Relaxed structures: MgO2

In MgO2, one Mg atom in 8 was replaced by Li or Sc. All runs used one cell of 24 atoms, in which the atoms and the lattice relaxed.

MgO2 (R-3m), relaxed in PBEsol (Quantum ESPRESSO):
{"group": "R-3m", "cell": {"a": 3.17, "c": 10.388}, "sites": [["Mg", "3b", 0, 0, 0.5], ["O", "6c", 0, 0, 0.0711]]}

Li substituting for Mg in MgO2 (R-3m), 1 in 8, relaxed in PBEsol (Quantum ESPRESSO):
{"group": "R-3m", "cell": {"a": 6.32, "c": 20.745}, "sites": [["Li", "3b", 0, 0, 0.5], ["Mg", "3a", 0, 0, 0], ["Mg", "9d", 0, 0.5, 0.5], ["Mg", "9e", 0, 0.5, 0], ["O", "6c", 0, 0, 0.215], ["O", "6c", 0, 0, 0.2858], ["O", "18h", 0.002, 0.501, 0.7147], ["O", "18h", 0.0044, 0.5022, 0.7848]]}

Sc substituting for Mg in MgO2 (R-3m), 1 in 8, spin-polarized, relaxed in PBEsol (Quantum ESPRESSO):
{"group": "R-3m", "cell": {"a": 6.368, "c": 21.173}, "sites": [["Mg", "3a", 0, 0, 0], ["Mg", "9d", 0, 0.5, 0.5], ["Mg", "9e", 0, 0.5, 0], ["O", "6c", 0, 0, 0.2139], ["O", "6c", 0, 0, 0.2846], ["O", "18h", 0.0006, 0.5003, 0.2872], ["O", "18h", 0.0013, 0.5007, 0.7858], ["Sc", "3b", 0, 0, 0.5]]}
